Relaxed structures: YCuO2

In YCuO2, one Cu atom in 7 was replaced by Al, Ge or Sb. All runs used one cell of 28 atoms, in which the atoms and the lattice relaxed.

Al substituting for Cu in YCuO2 (R-3m), 1 in 7, relaxed in HSE06:
28
Lattice="-1.7553 5.1298 -5.6314 5.3045 -1.0263 -5.6437 -3.5231 -4.1076 -5.6309" pbc="T T T"
O -1.723 -1.08 -12.264
O 1.779 -1.043 -12.303
O 0.017 2.027 -12.295
Y 0.021 -2.046 -11.291
Y -1.726 0.981 -11.26
Y 1.814 1.012 -11.285
Y 3.491 4.053 -11.287
O 1.796 -3.123 -10.291
O -3.533 0.038 -10.289
O 1.823 3.016 -10.289
O 0.029 -0.003 -10.243
Al -1.772 -3.679 -8.472
Cu 1.747 -3.129 -8.477
Cu -3.535 0.019 -8.472
Cu -1.288 3.478 -8.483
Cu 1.307 3.472 -8.459
Cu 3.547 -0.056 -8.434
Cu 0.063 0.013 -8.428
O -1.775 -2.993 -6.873
O -1.767 3.026 -6.65
O 0.06 0.012 -6.61
O 3.468 -0.005 -6.619
Y 0.005 2.076 -5.657
Y 1.755 -1.117 -5.586
Y -1.743 -1.037 -5.639
O -0.066 -2.147 -4.679
O -1.734 0.988 -4.602
O 1.78 1.191 -4.406

Al substituting for Cu in YCuO2 (R-3m), 1 in 7, relaxed in PBEsol:
28
Lattice="-1.7497 5.113 -5.5615 5.2805 -1.0251 -5.5734 -3.5094 -4.0967 -5.5639" pbc="T T T"
O -1.712 -1.072 -12.145
O 1.78 -1.043 -12.15
O 0.014 2.023 -12.133
Y 0.015 -2.046 -11.166
Y -1.729 0.979 -11.129
Y 1.801 1.007 -11.142
Y 3.478 4.04 -11.148
O 1.772 -3.117 -10.16
O -3.519 0.018 -10.168
O 0.024 -0.015 -10.126
O 1.815 2.999 -10.138
Al -1.764 -3.664 -8.363
Cu 1.686 -3.138 -8.366
Cu -3.518 0.007 -8.37
Cu -1.281 3.492 -8.375
Cu 1.293 3.497 -8.361
Cu 3.571 -0.085 -8.331
Cu 0.064 -0.003 -8.331
O -1.769 -2.976 -6.751
O -1.772 3.02 -6.588
O 0.052 -0.004 -6.533
O 3.454 -0.014 -6.538
Y 0.007 2.065 -5.618
Y 1.748 -1.106 -5.507
Y -1.736 -1.036 -5.545
O -0.061 -2.144 -4.588
O -1.718 0.996 -4.551
O 1.763 1.186 -4.384

Al substituting for Cu in YCuO2 (R-3m), 1 in 7, relaxed in r2SCAN:
28
Lattice="-1.7578 5.1385 -5.5921 5.3116 -1.029 -5.605 -3.5314 -4.1199 -5.5954" pbc="T T T"
O -1.723 -1.084 -12.207
O 1.784 -1.05 -12.223
O 0.015 2.031 -12.208
Y 0.014 -2.057 -11.223
Y -1.737 0.983 -11.187
Y 1.814 1.01 -11.206
Y 3.498 4.058 -11.218
O 1.79 -3.138 -10.22
O -3.543 0.023 -10.224
O 0.025 -0.013 -10.175
O 1.83 3.016 -10.196
Al -1.779 -3.69 -8.411
Cu 1.728 -3.147 -8.418
Cu 3.564 -0.074 -8.377
Cu -3.544 0.012 -8.419
Cu 0.065 0.001 -8.373
Cu -1.265 3.517 -8.421
Cu 1.289 3.508 -8.404
O -1.773 -2.992 -6.814
O 0.057 0 -6.568
O 3.47 -0.011 -6.575
O -1.781 3.025 -6.625
Y -1.747 -1.046 -5.588
Y 0.007 2.075 -5.636
Y 1.757 -1.116 -5.541
O -0.067 -2.158 -4.616
O -1.732 0.993 -4.572
O 1.778 1.192 -4.386

Al substituting for Cu in YCuO2 (R-3m), 1 in 7, relaxed in r2SCAN+D3(BJ):
28
Lattice="-1.7499 5.1199 -5.5802 5.2924 -1.0253 -5.5947 -3.5167 -4.1051 -5.5833" pbc="T T T"
O -1.711 -1.082 -12.188
O 1.782 -1.047 -12.199
O 0.016 2.027 -12.182
Y 0.018 -2.051 -11.2
Y -1.729 0.979 -11.167
Y 1.807 1.006 -11.182
Y 3.488 4.043 -11.2
O 1.785 -3.129 -10.198
O -3.527 0.019 -10.205
O 0.026 -0.014 -10.154
O 1.83 3.003 -10.171
Al -1.77 -3.673 -8.393
Cu 1.719 -3.138 -8.4
Cu 3.554 -0.075 -8.36
Cu -3.527 0.008 -8.402
Cu 0.068 0 -8.356
Cu -1.261 3.507 -8.403
Cu 1.291 3.5 -8.388
O -1.767 -2.977 -6.799
O 0.059 -0.003 -6.555
O 3.454 -0.012 -6.563
O -1.777 3.012 -6.617
Y -1.739 -1.041 -5.572
Y 0.008 2.067 -5.63
Y 1.751 -1.11 -5.524
O -0.068 -2.155 -4.6
O -1.723 0.992 -4.562
O 1.772 1.192 -4.378

Ge substituting for Cu in YCuO2 (R-3m), 1 in 7, spin-polarized, relaxed in HSE06:
28
Lattice="-1.7592 5.1124 -5.6538 5.324 -1.0093 -5.6561 -3.5455 -4.0879 -5.6441" pbc="T T T"
O -1.773 -1.048 -12.261
O 1.744 -1.015 -12.321
O 0.032 2.078 -12.321
Y 0.017 -2.021 -11.253
Y -1.748 1.04 -11.325
Y 1.793 1.024 -11.302
Y 3.5 4.095 -11.253
O 1.838 -3.052 -10.301
O 0.001 0.043 -10.265
O -3.542 0.088 -10.301
O 1.79 3.069 -10.258
Cu 1.843 -3.047 -8.483
Cu -3.581 0.003 -8.482
Cu -1.605 3.281 -8.48
Cu 0.041 0.091 -8.446
Cu 3.805 0.053 -8.445
Cu 1.736 3.054 -8.437
O -1.701 -3.019 -6.872
O 3.49 0.034 -6.58
O 0.055 0.067 -6.625
O -1.768 3.062 -6.61
Y -1.758 -0.994 -5.701
Y 1.768 -1.032 -5.611
Y -0.03 2.092 -5.587
O -0.056 -2.069 -4.691
O -1.806 0.995 -4.655
O 1.834 1.083 -4.442
Ge 1.011 0.593 -2.837

Ge substituting for Cu in YCuO2 (R-3m), 1 in 7, spin-polarized, relaxed in PBEsol:
28
Lattice="-1.746 5.0964 -5.5743 5.3189 -0.9983 -5.5805 -3.5341 -4.071 -5.5562" pbc="T T T"
O -1.779 -1.037 -12.084
O 1.755 -1.019 -12.143
O 0.027 2.065 -12.147
Y 0.018 -2.015 -11.11
Y -1.742 1.039 -11.143
Y 1.794 1.021 -11.149
O 1.827 -3.052 -10.161
O -3.547 0.095 -10.154
O 0.01 0.04 -10.115
O 1.795 3.063 -10.132
Cu 1.81 -3.074 -8.365
Cu -3.621 -0.094 -8.36
Cu 0.036 0.115 -8.319
Cu 4.02 0.155 -8.326
Cu 1.661 3.061 -8.33
Cu -1.413 3.404 -8.349
O -1.662 -2.98 -6.753
O 3.457 0.036 -6.525
O 0.041 0.065 -6.519
O -1.772 3.024 -6.539
Y -1.753 -0.992 -5.579
Y 5.237 -1.014 -5.567
Y 1.759 -1.027 -5.536
Y -0.038 2.084 -5.497
O -0.045 -2.065 -4.587
O -1.819 1.001 -4.558
O 1.851 1.086 -4.393
Ge 1.03 0.606 -2.793

Ge substituting for Cu in YCuO2 (R-3m), 1 in 7, spin-polarized, relaxed in r2SCAN:
28
Lattice="-1.7604 5.1266 -5.612 5.3429 -1.0069 -5.6144 -3.553 -4.093 -5.5951" pbc="T T T"
O -1.787 -1.052 -12.162
O 1.747 -1.021 -12.226
O 0.029 2.083 -12.232
Y 0.012 -2.025 -11.162
Y -1.756 1.048 -11.235
Y 1.798 1.027 -11.219
O 1.843 -3.066 -10.226
O -0.001 0.049 -10.178
O -3.563 0.103 -10.222
O 1.799 3.079 -10.187
Cu 1.838 -3.077 -8.421
Cu -3.63 -0.028 -8.417
Cu 0.035 0.111 -8.374
Cu 3.994 0.113 -8.378
Cu 1.708 3.059 -8.377
Cu -1.481 3.403 -8.413
O -1.685 -3.008 -6.824
O 3.476 0.039 -6.551
O 0.049 0.072 -6.565
O -1.779 3.047 -6.576
Y -1.765 -0.996 -5.643
Y 1.768 -1.033 -5.567
Y 5.264 -1.021 -5.59
Y -0.041 2.096 -5.527
O -0.057 -2.079 -4.634
O -1.83 0.999 -4.596
O 1.849 1.088 -4.396
Ge 1.018 0.593 -2.813

Ge substituting for Cu in YCuO2 (R-3m), 1 in 7, spin-polarized, relaxed in r2SCAN+D3(BJ):
28
Lattice="-1.7529 5.1069 -5.6009 5.3246 -1.002 -5.6038 -3.5388 -4.0757 -5.5822" pbc="T T T"
O 1.741 -1.014 -12.203
O 0.031 2.079 -12.21
O -1.78 -1.051 -12.136
Y -1.747 1.044 -11.217
Y 1.793 1.025 -11.196
Y 0.015 -2.014 -11.135
O 1.84 -3.053 -10.206
O -3.549 0.109 -10.2
O 0 0.053 -10.156
O 1.798 3.071 -10.167
Cu 1.835 -3.066 -8.406
Cu -3.62 -0.021 -8.4
Cu 0.036 0.12 -8.355
Cu 3.989 0.118 -8.36
Cu 1.701 3.046 -8.36
Cu -1.47 3.376 -8.396
O -1.672 -2.994 -6.816
O -1.77 3.032 -6.565
O 3.458 0.042 -6.542
O 0.05 0.075 -6.55
Y -1.758 -0.99 -5.635
Y 1.762 -1.028 -5.553
Y 5.246 -1.014 -5.588
Y -0.039 2.088 -5.507
O -0.058 -2.072 -4.623
O -1.827 0.995 -4.581
O 1.846 1.086 -4.381
Ge 1.017 0.581 -2.807

Sb substituting for Cu in YCuO2 (R-3m), 1 in 7, spin-polarized, relaxed in HSE06:
{"group": "R-3", "cell": {"a": 9.288, "c": 17.478}, "sites": [["Cu", "18f", 0.065, 0.2619, 0.6652], ["O", "6c", 0, 0, 0.1241], ["O", "18f", 0.0515, 0.2516, 0.7701], ["O", "18f", 0.0579, 0.2417, 0.5602], ["Sb", "3a", 0, 0, 0], ["Y", "3b", 0, 0, 0.5], ["Y", "18f", 0.0478, 0.2403, 0.1767]]}

Sb substituting for Cu in YCuO2 (R-3m), 1 in 7, spin-polarized, relaxed in PBEsol:
{"group": "R-3", "cell": {"a": 9.186, "c": 17.298}, "sites": [["Cu", "18f", 0.0357, 0.4586, 0.3311], ["O", "6c", 0, 0, 0.1266], ["O", "18f", 0.0536, 0.2579, 0.7687], ["O", "18f", 0.064, 0.2444, 0.5607], ["Sb", "3a", 0, 0, 0], ["Y", "3b", 0, 0, 0.5], ["Y", "18f", 0.0482, 0.2405, 0.1808]]}

Sb substituting for Cu in YCuO2 (R-3m), 1 in 7, spin-polarized, relaxed in r2SCAN:
{"group": "R-3", "cell": {"a": 9.272, "c": 17.425}, "sites": [["Cu", "18f", 0.0582, 0.5925, 0.8315], ["O", "6c", 0, 0, 0.3743], ["O", "18f", 0.0528, 0.7972, 0.2692], ["O", "18f", 0.0614, 0.8181, 0.0605], ["Sb", "3b", 0, 0, 0.5], ["Y", "3a", 0, 0, 0], ["Y", "18f", 0.048, 0.8078, 0.6792]]}

Sb substituting for Cu in YCuO2 (R-3m), 1 in 7, spin-polarized, relaxed in r2SCAN+D3(BJ):
{"group": "R-3", "cell": {"a": 9.226, "c": 17.395}, "sites": [["Cu", "18f", 0.0545, 0.5899, 0.8314], ["O", "6c", 0, 0, 0.3743], ["O", "18f", 0.0529, 0.7965, 0.2691], ["O", "18f", 0.0625, 0.8189, 0.0606], ["Sb", "3b", 0, 0, 0.5], ["Y", "3a", 0, 0, 0], ["Y", "18f", 0.0481, 0.8078, 0.6799]]}
